Relaxed structures: InP

One point defect at a time was put into InP: P vacancy; P interstitial; O interstitial. The perfect cell has 32 atoms. Its lattice was held, and the atoms relaxed.

A neutral P vacancy in InP (F-43m), 32-atom cell, spin-polarized, relaxed in PBEsol (Quantum ESPRESSO):
{"group": "I-43m", "cell": {"a": 11.747}, "sites": [["In", "8c", 0.1127, 0.1127, 0.1127], ["In", "24g", 0.1255, 0.3735, 0.3735], ["P", "6b", 0, 0, 0.5], ["P", "24g", 0.0005, 0.2466, 0.2466]]}

A neutral O interstitial in InP (F-43m), 32-atom cell, relaxed in PBEsol (Quantum ESPRESSO):
33
Lattice="-5.8737 -5.8737 -5.8737 -5.8737 5.8737 5.8737 -5.8737 5.8737 -5.8737" pbc="T T T"
P -10.296 -1.447 -10.285
In -8.831 -0.001 -8.805
P -7.376 -1.464 -7.318
P -10.286 1.475 -7.336
In -5.907 0.009 -5.859
In -14.643 2.943 -5.795
In -8.843 2.939 -5.841
P -4.413 -1.449 -4.411
P -10.213 -1.331 -4.412
P -13.187 1.486 -4.358
P -7.309 1.535 -4.401
P -10.317 4.432 -4.414
In -5.854 -2.988 -3.001
In -2.968 0.046 -2.948
In -8.763 0.098 -2.943
In -11.748 2.973 -2.906
In -5.869 2.986 -2.915
In -8.856 5.918 -2.946
P -7.411 -1.591 -1.604
P -10.303 1.474 -1.467
P -4.443 1.473 -1.456
P -7.376 4.44 -1.475
P -1.54 -1.434 -1.447
P -10.22 7.347 -1.35
In -5.913 -0.182 -0.194
In -0.034 0.009 -0.004
In -2.985 2.94 0.032
In -8.843 2.954 -0.022
In -5.906 5.9 -0.003
P -7.442 1.236 1.214
P -1.494 1.459 1.446
O -6.118 1.875 1.819
In -5.567 3.251 3.234
